Monoclinic Li4MgPbO4 from first principles

This crystal was derived from Li4HgGeO4 (C2/m; itself made from Na2HgO2 by substitution) by replacing Hg by Mg, then replacing Ge by Pb.

Method
We optimised the atoms and lattice with plane-wave PBEsol in VASP, keeping the symmetry. For comparison we relaxed it with the machine-learned potential MACE-MPA-0.

Computing times, on virtual CPUs of a shared server
Method | k-points | One run
PBEsol (VASP) | 11×7×11 | 3.4 min on 2 CPUs
r2SCAN (VASP) | 11×7×11 | 3 min on 8 CPUs
MACE-MPA-0 | n/a | under 1 s on 1 CPU
One run is the wall time to compute the 10-atom cell from scratch, at fixed geometry with those k-points, plus any analysis of its bands, orbitals and charges, which differs between methods.

An atom moved by 1.0 Å as the cell relaxed, so its bonds may not be those that it was built with. The cell's proportions changed by 82% as it relaxed. A machine-learned potential finds that this structure, once disturbed, distorts and gains at least 76 meV per atom. The density of states is a broadened average over interpolated bands, and can be 20% or more from the value at the Fermi level itself.

Structure
The crystal is monoclinic (C2/m). Its primitive cell in extended XYZ format, in Å:
10
Lattice="0 3.5187 0 -1.3915 0 6.2873 5.3102 -1.7594 -0.41" pbc="T T T"
Li 2.093 0 3.724
Li 1.169 1.759 5.124
Li 2.75 0 0.753
Li 1.826 1.759 2.153
O 1.041 0 2.093
O 3.414 1.759 1.004
O 0.504 0 4.874
O 2.877 1.759 3.784
Pb 0 0 0
Mg -0.696 0 3.144

Properties
Property | PBEsol | MACE-MPA-0
Formation energy (eV/atom) | −1.746 | −1.792
Volume per atom (Å³) | 11.55 | 12.15
Bulk modulus (GPa) | n/a | 72
Density of states at E_F (states/eV per atom) | 0.13 | n/a

It has no band gap in PBEsol.

Stability
At 0 K, MACE-MPA-0 finds it unstable, with imaginary vibration at the zone centre (down to 112i cm⁻¹).